Relaxed structures: CaZn4Al2

One point defect at a time was put into CaZn4Al2: Ca vacancy; Zn vacancy; N interstitial. The perfect cell has 28 atoms. Its lattice was held, and the atoms relaxed.

CaZn4Al2 (I4/mmm), relaxed in vdW-DF-cx (SIESTA):
{"group": "I4/mmm", "cell": {"a": 6.849, "c": 5.115}, "sites": [["Al", "4d", 0, 0.5, 0.25], ["Ca", "2a", 0, 0, 0], ["Zn", "8h", 0.1927, 0.1927, 0.5]]}

A neutral Ca vacancy in CaZn4Al2 (I4/mmm), 28-atom cell, relaxed in r2SCAN (our DFT code):
{"group": "I4/mmm", "cell": {"a": 9.593, "c": 10.366}, "sites": [["Al", "16m", 0.2464, 0.2464, 0.3748], ["Ca", "2b", 0, 0, 0.5], ["Ca", "4d", 0, 0.5, 0.25], ["Zn", "8i", 0, 0.2896, 0], ["Zn", "8j", 0, 0.3155, 0.5], ["Zn", "16n", 0, 0.1885, 0.2424]]}

A neutral Ca vacancy in CaZn4Al2 (I4/mmm), 28-atom cell, relaxed in PBEsol (our DFT code):
{"group": "I4/mmm", "cell": {"a": 9.566, "c": 10.321}, "sites": [["Al", "16m", 0.246, 0.246, 0.3748], ["Ca", "2b", 0, 0, 0.5], ["Ca", "4d", 0, 0.5, 0.25], ["Zn", "8i", 0, 0.2888, 0], ["Zn", "8j", 0, 0.316, 0.5], ["Zn", "16n", 0, 0.1887, 0.2424]]}

A neutral Ca vacancy in CaZn4Al2 (I4/mmm), 28-atom cell, relaxed in vdW-DF-cx (SIESTA):
{"group": "I4/mmm", "cell": {"a": 9.686, "c": 10.23}, "sites": [["Al", "16m", 0.2457, 0.2457, 0.3748], ["Ca", "2b", 0, 0, 0.5], ["Ca", "4d", 0, 0.5, 0.25], ["Zn", "8i", 0, 0.2884, 0], ["Zn", "8j", 0, 0.3162, 0.5], ["Zn", "16n", 0, 0.1899, 0.2445]]}

A neutral Zn vacancy in CaZn4Al2 (I4/mmm), 28-atom cell, relaxed in r2SCAN (our DFT code):
{"group": "Imm2", "cell": {"a": 9.593, "b": 10.366, "c": 9.593}, "sites": [["Al", "8e", 0.2467, 0.1255, 0.7495], ["Al", "8e", 0.2472, 0.1241, 0.2498], ["Ca", "2a", 0, 0, 0.9713], ["Ca", "2b", 0, 0.5, 0.0051], ["Ca", "4d", 0, 0.2493, 0.5037], ["Zn", "2a", 0, 0, 0.3062], ["Zn", "2b", 0, 0.5, 0.3113], ["Zn", "2b", 0, 0.5, 0.695], ["Zn", "4c", 0.1795, 0, 0.5069], ["Zn", "4c", 0.1925, 0.5, 0.5005], ["Zn", "4d", 0, 0.2487, 0.1917], ["Zn", "4d", 0, 0.2604, 0.8087], ["Zn", "8e", 0.1916, 0.2497, 0.9997]]}

A neutral Zn vacancy in CaZn4Al2 (I4/mmm), 28-atom cell, relaxed in PBEsol (our DFT code):
{"group": "Imm2", "cell": {"a": 9.566, "b": 10.321, "c": 9.566}, "sites": [["Al", "8e", 0.245, 0.1254, 0.7492], ["Al", "8e", 0.2468, 0.1242, 0.2502], ["Ca", "2a", 0, 0, 0.9721], ["Ca", "2b", 0, 0.5, 0.0046], ["Ca", "4d", 0, 0.2501, 0.5034], ["Zn", "2a", 0, 0, 0.305], ["Zn", "2b", 0, 0.5, 0.3106], ["Zn", "2b", 0, 0.5, 0.6948], ["Zn", "4c", 0.1784, 0, 0.5073], ["Zn", "4c", 0.1925, 0.5, 0.5003], ["Zn", "4d", 0, 0.2498, 0.1918], ["Zn", "4d", 0, 0.2604, 0.8089], ["Zn", "8e", 0.1918, 0.2495, 0]]}

A neutral Zn vacancy in CaZn4Al2 (I4/mmm), 28-atom cell, relaxed in vdW-DF-cx (SIESTA):
{"group": "Imm2", "cell": {"a": 9.686, "b": 10.23, "c": 9.686}, "sites": [["Al", "8e", 0.2444, 0.125, 0.7493], ["Al", "8e", 0.2477, 0.1245, 0.2503], ["Ca", "2a", 0, 0, 0.9743], ["Ca", "2b", 0, 0.5, 0.0046], ["Ca", "4d", 0, 0.2492, 0.5041], ["Zn", "2a", 0, 0, 0.3027], ["Zn", "2b", 0, 0.5, 0.309], ["Zn", "2b", 0, 0.5, 0.696], ["Zn", "4c", 0.1822, 0, 0.5036], ["Zn", "4c", 0.1919, 0.5, 0.5013], ["Zn", "4d", 0, 0.2499, 0.1924], ["Zn", "4d", 0, 0.26, 0.809], ["Zn", "8e", 0.1932, 0.2492, 0.0005]]}

A neutral N interstitial in CaZn4Al2 (I4/mmm), 28-atom cell, relaxed in r2SCAN (our DFT code):
{"group": "I4/mmm", "cell": {"a": 9.593, "c": 10.366}, "sites": [["Al", "16m", 0.2442, 0.2442, 0.3748], ["Ca", "4c", 0, 0.5, 0], ["Ca", "4e", 0, 0, 0.2338], ["N", "2a", 0, 0, 0], ["Zn", "8i", 0, 0.2069, 0], ["Zn", "8j", 0, 0.1881, 0.5], ["Zn", "16n", 0, 0.3085, 0.2472]]}

A neutral N interstitial in CaZn4Al2 (I4/mmm), 28-atom cell, relaxed in PBEsol (our DFT code):
{"group": "I4/mmm", "cell": {"a": 9.566, "c": 10.321}, "sites": [["Al", "16m", 0.2446, 0.2446, 0.3747], ["Ca", "4c", 0, 0.5, 0], ["Ca", "4e", 0, 0, 0.2339], ["N", "2a", 0, 0, 0], ["Zn", "8i", 0, 0.2073, 0], ["Zn", "8j", 0, 0.1883, 0.5], ["Zn", "16n", 0, 0.3085, 0.2474]]}

A neutral N interstitial in CaZn4Al2 (I4/mmm), 28-atom cell, relaxed in vdW-DF-cx (SIESTA):
{"group": "I4/mmm", "cell": {"a": 9.686, "c": 10.23}, "sites": [["Al", "16m", 0.2455, 0.2455, 0.3747], ["Ca", "4c", 0, 0.5, 0], ["Ca", "4e", 0, 0, 0.2355], ["N", "2a", 0, 0, 0], ["Zn", "8i", 0, 0.2082, 0], ["Zn", "8j", 0, 0.1894, 0.5], ["Zn", "16n", 0, 0.3077, 0.2491]]}
